Relaxed structures: Ni3Sn4

Shear strain was applied to Ni3Sn4 between [010] and [100]. The strain is the decrease of the right angle between them, in hundredths of a radian. Only the atoms relaxed in the strained cells.

Ni3Sn4 (C2/m), relaxed in GAM (VASP):
{"group": "C2/m", "cell": {"a": 12.254, "b": 4.126, "c": 5.29, "beta": 106.42}, "sites": [["Ni", "2a", 0, 0, 0], ["Ni", "4i", 0.2157, 0, 0.3369], ["Sn", "4i", 0.0731, 0.5, 0.3082], ["Sn", "4i", 0.1699, 0, 0.8073]]}

Ni3Sn4 (C2/m), relaxed in HSE06 (our DFT code):
{"group": "C2/m", "cell": {"a": 12.192, "b": 4.033, "c": 5.179, "beta": 104.89}, "sites": [["Ni", "2a", 0, 0, 0], ["Ni", "4i", 0.2152, 0, 0.335], ["Sn", "4i", 0.0732, 0.5, 0.3126], ["Sn", "4i", 0.1716, 0, 0.8118]]}

Ni3Sn4 (C2/m), +1.2% shear strain between [010] and [100], relaxed in r2SCAN (our DFT code):
{"group": "P-1", "cell": {"a": 4.059, "b": 5.201, "c": 6.396, "alpha": 104.3, "beta": 107.81, "gamma": 90.18}, "sites": [["Ni", "1a", 0, 0, 0], ["Ni", "2i", 0.2153, 0.3362, 0.4306], ["Sn", "2i", 0.1742, 0.8125, 0.3443], ["Sn", "2i", 0.4257, 0.6864, 0.8548]]}

Ni3Sn4 (C2/m), +1.2% shear strain between [010] and [100], relaxed in PBEsol (our DFT code):
{"group": "P-1", "cell": {"a": 4.035, "b": 5.187, "c": 6.361, "alpha": 104.48, "beta": 107.8, "gamma": 90.18}, "sites": [["Ni", "1a", 0, 0, 0], ["Ni", "2i", 0.2157, 0.3361, 0.4315], ["Sn", "2i", 0.1733, 0.8111, 0.3425], ["Sn", "2i", 0.426, 0.6874, 0.8551]]}

Ni3Sn4 (C2/m), +1.2% shear strain between [010] and [100], relaxed in GAM (VASP):
{"group": "P-1", "cell": {"a": 4.126, "b": 5.289, "c": 6.441, "alpha": 105.53, "beta": 107.99, "gamma": 90.19}, "sites": [["Ni", "1a", 0, 0, 0], ["Ni", "2i", 0.2154, 0.3371, 0.4317], ["Sn", "2i", 0.1731, 0.8073, 0.34], ["Sn", "2i", 0.4254, 0.6916, 0.854]]}

Ni3Sn4 (C2/m), +2.4% shear strain between [010] and [100], relaxed in r2SCAN (our DFT code):
{"group": "P-1", "cell": {"a": 4.06, "b": 5.201, "c": 6.373, "alpha": 104.29, "beta": 107.19, "gamma": 90.36}, "sites": [["Ni", "1a", 0, 0, 0], ["Ni", "2i", 0.2154, 0.3363, 0.4306], ["Sn", "2i", 0.1762, 0.8125, 0.3444], ["Sn", "2i", 0.424, 0.6863, 0.8548]]}

Ni3Sn4 (C2/m), +2.4% shear strain between [010] and [100], relaxed in PBEsol (our DFT code):
{"group": "P-1", "cell": {"a": 4.035, "b": 5.187, "c": 6.338, "alpha": 104.48, "beta": 107.18, "gamma": 90.36}, "sites": [["Ni", "1a", 0, 0, 0], ["Ni", "2i", 0.2157, 0.3361, 0.4316], ["Sn", "2i", 0.1754, 0.8111, 0.3425], ["Sn", "2i", 0.4244, 0.6873, 0.8551]]}

Ni3Sn4 (C2/m), +2.4% shear strain between [010] and [100], relaxed in GAM (VASP):
{"group": "P-1", "cell": {"a": 4.126, "b": 5.289, "c": 6.418, "alpha": 105.53, "beta": 107.37, "gamma": 90.37}, "sites": [["Ni", "1a", 0, 0, 0], ["Ni", "2i", 0.215, 0.3371, 0.4318], ["Sn", "2i", 0.1763, 0.8074, 0.34], ["Sn", "2i", 0.4236, 0.6915, 0.8539]]}

Ni3Sn4 (C2/m), +3.6% shear strain between [010] and [100], relaxed in r2SCAN (our DFT code):
{"group": "P-1", "cell": {"a": 4.06, "b": 5.201, "c": 6.35, "alpha": 104.29, "beta": 106.57, "gamma": 90.54}, "sites": [["Ni", "1a", 0, 0, 0], ["Ni", "2i", 0.2154, 0.3363, 0.4307], ["Sn", "2i", 0.1783, 0.8126, 0.3444], ["Sn", "2i", 0.4222, 0.6861, 0.8547]]}

Ni3Sn4 (C2/m), +3.6% shear strain between [010] and [100], relaxed in PBEsol (our DFT code):
{"group": "P-1", "cell": {"a": 4.035, "b": 5.187, "c": 6.315, "alpha": 104.47, "beta": 106.56, "gamma": 90.54}, "sites": [["Ni", "1a", 0, 0, 0], ["Ni", "2i", 0.2157, 0.3361, 0.4316], ["Sn", "2i", 0.1775, 0.8112, 0.3426], ["Sn", "2i", 0.4227, 0.6872, 0.8551]]}

Ni3Sn4 (C2/m), +3.6% shear strain between [010] and [100], relaxed in GAM (VASP):
{"group": "P-1", "cell": {"a": 4.127, "b": 5.289, "c": 6.395, "alpha": 105.53, "beta": 106.75, "gamma": 90.56}, "sites": [["Ni", "1a", 0, 0, 0], ["Ni", "2i", 0.2146, 0.3371, 0.4319], ["Sn", "2i", 0.1795, 0.8075, 0.3401], ["Sn", "2i", 0.4219, 0.6914, 0.8538]]}

Ni3Sn4 (C2/m), +3.6% shear strain between [010] and [100], relaxed in HSE06 (our DFT code):
{"group": "P-1", "cell": {"a": 4.033, "b": 5.177, "c": 6.356, "alpha": 104.09, "beta": 106.42, "gamma": 90.54}, "sites": [["Ni", "1a", 0, 0, 0], ["Ni", "2i", 0.2153, 0.3351, 0.4303], ["Sn", "2i", 0.1779, 0.8121, 0.3434], ["Sn", "2i", 0.4218, 0.687, 0.8536]]}

Ni3Sn4 (C2/m), +3.6% shear strain between [010] and [100], relaxed in LDA (CP2K):
{"group": "P-1", "cell": {"a": 3.997, "b": 5.138, "c": 6.244, "alpha": 104.67, "beta": 106.59, "gamma": 90.55}, "sites": [["Ni", "1a", 0, 0, 0], ["Ni", "2i", 0.2141, 0.339, 0.4289], ["Sn", "2i", 0.1776, 0.8137, 0.344], ["Sn", "2i", 0.4238, 0.6855, 0.8577]]}
